Monoclinic LaYGeO5 from first principles

The starting structure is that of La2SiO5 (P2_1/c), with Si replaced by Ge and half of the La replaced by Y in one ordered arrangement.

Method
Our DFT code relaxed the cell in PBE, with our DFT code's soft PAW datasets, plane waves to 420 eV, Gaussian smearing of 0.02 eV. A copy was also relaxed with the machine-learned potential SevenNet-0.

Computing times, on virtual CPUs of a shared Intel Xeon (Granite Rapids) server
Method | k-points | One run
PBE (our DFT code) | 3×3×2 | 2.1 min on 4 CPUs
r2SCAN (our DFT code) | 3×3×2 | 1.7 min on 1 CPU
HSE06@PBE (GPAW) | 2×2×1 | not given
SevenNet-0 | n/a | under 1 s on 1 CPU
One run is the wall time to compute the 32-atom cell from scratch, at fixed geometry with those k-points, plus any analysis of its bands, orbitals and charges, which differs between methods.

Structure
Monoclinic, Pc (No. 7), with a = 9.497 Å, b = 7.248 Å, c = 7.003 Å, β = 105.5°
O 2a (0.383, 0.117, 0.057), 2a (0.600, 0.643, 0.428), 2a (0.119, 0.548, 0.499), 2a (0.903, 0.036, 0.989), 2a (0.392, 0.635, 0.020), 2a (0.613, 0.098, 0.493), 2a (0.210, 0.165, 0.674), 2a (0.781, 0.332, 0.332), 2a (0.118, 0.186, 0.279), 2a (0.891, 0.697, 0.220)
Ge 2a (0.198, 0.335, 0.480), 2a (0.802, 0.156, 0.523)
Y 2a (0.469, 0.121, 0.772), 2a (0.136, 0.106, 0.953)
La 2a (0.515, 0.374, 0.233), 2a (0.869, 0.379, 0.048)

Ge has 4 O at 1.74 to 1.82 Å.

Properties
Method | Formation energy (eV/atom) | Bulk modulus (GPa) | Shear modulus (GPa)
PBE | −2.868 | 86 | 35
SevenNet-0 | −2.928 | 73 | 31

Stability
At 0 K, PBE finds no imaginary vibration at the zone centre.